Relaxed structures from a DFT study of interstitial Al in MoSi2 (P6222)

They can include metastable forms and reference structures, such as a clean host or a free molecule. Learned potentials proposed many of the starting structures, and made any amorphous part.

A periodic cell (AlMo24Si48, charge +2, net moment 1 μB), relaxed in DD-RSH-CAM:
73
Lattice="0 -7.9397 -6.5772 0 -7.9397 6.5772 -9.1679 0 -6.5772" pbc="T T T"
Si -8.052 -8.663 -10.922
Mo -8.049 -9.993 -8.761
Si -5.719 -8.661 -8.761
Si -8.061 -7.374 -8.781
Mo -5.747 -6.02 -8.756
Si -8.02 -4.708 -8.721
Si -6.888 -10.718 -6.596
Si -4.615 -9.315 -6.564
Mo -6.877 -8.012 -6.599
Si -9.113 -6.689 -6.634
Si -4.6 -6.709 -6.566
Si -6.887 -5.336 -6.555
Mo -4.601 -4.04 -6.56
Si -6.871 -2.746 -6.56
Si -6.902 -13.263 -6.524
Mo -2.333 -8.001 -6.51
Mo -9.164 -4.046 -6.517
Si -9.139 -1.409 -6.504
Si -7.877 -9.033 -4.674
Si -5.715 -15.303 -4.355
Mo -8.046 -13.979 -4.363
Si -5.775 -12.631 -4.357
Si -3.45 -11.329 -4.364
Mo -5.732 -10.019 -4.393
Mo -1.167 -9.99 -4.366
Si -3.499 -8.66 -4.359
Si -5.763 -7.356 -4.373
Si -1.161 -7.372 -4.352
Mo -8.047 -5.989 -4.379
Mo -3.488 -6.027 -4.375
Si -5.756 -4.685 -4.377
Si -1.208 -4.721 -4.39
Si -7.997 -3.383 -4.378
Si -3.436 -3.401 -4.365
Mo -5.74 -2.06 -4.368
Si -8.073 -11.436 -4.331
Si -3.464 -15.295 -2.177
Mo -1.167 -13.926 -2.181
Si -3.448 -12.624 -2.168
Si -5.774 -11.337 -2.166
Si -1.208 -11.317 -2.154
Mo -8.026 -10.009 -2.171
Mo -3.476 -10.002 -2.183
Si -5.754 -8.672 -2.171
Si -1.162 -8.66 -2.202
Si -3.503 -7.366 -2.187
Mo -1.171 -6.082 -2.191
Mo -5.743 -6.018 -2.168
Si -3.459 -4.702 -2.195
Si -8.031 -4.604 -2.19
Al -1.183 -3.514 -2.201
Si -5.777 -3.39 -2.186
Mo -3.51 -2.055 -2.162
Si -7.877 -7.032 -1.875
Si -1.344 -1.104 -1.869
Si -0.089 -9.328 -0.06
Si -2.337 -13.282 0.01
Mo -0.024 -11.992 0.015
Si -2.325 -10.693 0.016
Si -4.611 -9.316 0.017
Mo -2.34 -8.01 -0.022
Si -4.601 -6.706 0.015
Si -2.321 -5.301 -0.048
Mo -4.613 -4.051 0.022
Si -2.309 -2.765 0.042
Si -0.071 -14.63 0.078
Mo -6.877 -8.012 0.077
Si -1.334 -6.967 1.884
Mo -1.153 -10.021 2.152
Si -3.45 -8.666 2.204
Mo -3.483 -6.003 2.194
Si -1.176 -4.579 2.239
Si -0.047 -8.014 3.296

A periodic cell (AlMo24Si48, charge +1), relaxed in DD-RSH-CAM:
73
Lattice="0 -7.9397 -6.5772 0 -7.9397 6.5772 -9.1679 0 -6.5772" pbc="T T T"
Si -8.055 -8.661 -10.929
Mo -8.053 -9.988 -8.756
Si -5.722 -8.662 -8.76
Si -8.064 -7.379 -8.778
Mo -5.747 -6.024 -8.755
Si -8.017 -4.707 -8.716
Si -6.891 -10.722 -6.592
Si -4.616 -9.319 -6.563
Mo -6.878 -8.019 -6.597
Si -9.107 -6.693 -6.623
Si -4.599 -6.714 -6.566
Si -6.886 -5.336 -6.551
Mo -4.599 -4.042 -6.562
Si -6.869 -2.743 -6.562
Si -6.903 -13.267 -6.529
Mo -2.335 -8.011 -6.514
Mo -9.162 -4.044 -6.516
Si -9.14 -1.408 -6.521
Si -7.882 -9.053 -4.662
Si -5.717 -15.302 -4.357
Mo -8.053 -13.982 -4.362
Si -5.778 -12.631 -4.358
Si -3.447 -11.329 -4.364
Mo -5.724 -10.026 -4.392
Mo -1.161 -9.986 -4.365
Si -3.499 -8.659 -4.36
Si -5.766 -7.355 -4.373
Si -1.157 -7.376 -4.359
Mo -8.029 -5.959 -4.376
Mo -3.49 -6.034 -4.378
Si -5.758 -4.681 -4.377
Si -1.213 -4.721 -4.387
Si -7.991 -3.381 -4.376
Si -3.434 -3.402 -4.365
Mo -5.738 -2.048 -4.37
Si -8.077 -11.446 -4.329
Si -3.463 -15.293 -2.174
Mo -1.188 -13.902 -2.181
Si -3.446 -12.623 -2.166
Si -5.773 -11.339 -2.165
Mo -8.007 -10.03 -2.174
Mo -3.477 -10 -2.183
Si -5.754 -8.673 -2.169
Si -1.158 -8.658 -2.198
Si -3.5 -7.365 -2.185
Mo -1.167 -6.089 -2.189
Mo -5.735 -6.015 -2.165
Si -3.46 -4.704 -2.195
Si -8.034 -4.598 -2.186
Al -1.183 -3.523 -2.195
Si -5.779 -3.388 -2.187
Mo -3.52 -2.06 -2.157
Si -1.21 -11.318 -2.149
Si -7.885 -7.024 -1.898
Si -2.336 -13.286 0.007
Mo -0.025 -11.994 0.017
Si -2.325 -10.692 0.016
Si -4.608 -9.311 0.018
Si -0.091 -9.325 -0.046
Mo -2.337 -8.004 -0.019
Si -4.599 -6.703 0.016
Si -2.318 -5.296 -0.046
Mo -4.613 -4.051 0.022
Si -2.309 -2.763 0.04
Si -0.071 -14.636 0.06
Mo -6.875 -8.006 0.072
Si -1.328 -6.937 1.889
Mo -1.171 -10.05 2.156
Si -3.445 -8.665 2.208
Mo -3.494 -5.993 2.195
Si -1.171 -4.567 2.242
Si -0.053 -8.011 3.281
Si -1.335 -9.059 4.687
